Relaxed structures: TiNb2N3

Biaxial strain was applied to TiNb2N3 in the (001) plane. Positive strain is tensile. Indices refer to the conventional cell of the ordered crystal (C2/m). On the cubic axes of the simpler crystal in which Ti and Nb aren't told apart, (001) is of the type {311}. The atoms and the rest of the lattice relaxed, so that the only stress is the imposed one.

TiNb2N3 (C2/m), +0.5% biaxial strain in the (001) plane, relaxed in PBEsol:
{"group": "C2/m", "cell": {"a": 10.236, "b": 3.055, "c": 8.646, "beta": 115.54}, "sites": [["N", "4i", 0.01, 0, 0.7548], ["N", "4i", 0.1695, 0.5, 0.5913], ["N", "4i", 0.1733, 0.5, 0.0827], ["Nb", "2a", 0, 0, 0], ["Nb", "2c", 0, 0, 0.5], ["Nb", "4i", 0.1614, 0.5, 0.3303], ["Ti", "4i", 0.1668, 0.5, 0.8361]]}

TiNb2N3 (C2/m), +1% biaxial strain in the (001) plane, relaxed in PBEsol:
{"group": "C2/m", "cell": {"a": 10.288, "b": 3.071, "c": 8.643, "beta": 115.95}, "sites": [["N", "4i", 0.0094, 0, 0.7545], ["N", "4i", 0.1691, 0.5, 0.5911], ["N", "4i", 0.1733, 0.5, 0.0825], ["Nb", "2a", 0, 0, 0], ["Nb", "2c", 0, 0, 0.5], ["Nb", "4i", 0.162, 0.5, 0.3304], ["Ti", "4i", 0.1665, 0.5, 0.836]]}

TiNb2N3 (C2/m), +1.5% biaxial strain in the (001) plane, relaxed in PBEsol:
{"group": "C2/m", "cell": {"a": 10.339, "b": 3.086, "c": 8.639, "beta": 116.33}, "sites": [["N", "4i", 0.0089, 0, 0.7541], ["N", "4i", 0.1687, 0.5, 0.591], ["N", "4i", 0.1734, 0.5, 0.0823], ["Nb", "2a", 0, 0, 0], ["Nb", "2c", 0, 0, 0.5], ["Nb", "4i", 0.1624, 0.5, 0.3304], ["Ti", "4i", 0.1663, 0.5, 0.8358]]}

TiNb2N3 (C2/m), +1.5% biaxial strain in the (001) plane, other dimensions held, relaxed in PBEsol:
{"group": "C2/m", "cell": {"a": 10.34, "b": 3.086, "c": 8.673, "beta": 115.45}, "sites": [["N", "4i", 0.0094, 0, 0.7545], ["N", "4i", 0.1694, 0.5, 0.591], ["N", "4i", 0.1731, 0.5, 0.0825], ["Nb", "2a", 0, 0, 0], ["Nb", "2c", 0, 0, 0.5], ["Nb", "4i", 0.1616, 0.5, 0.3301], ["Ti", "4i", 0.1663, 0.5, 0.836]]}
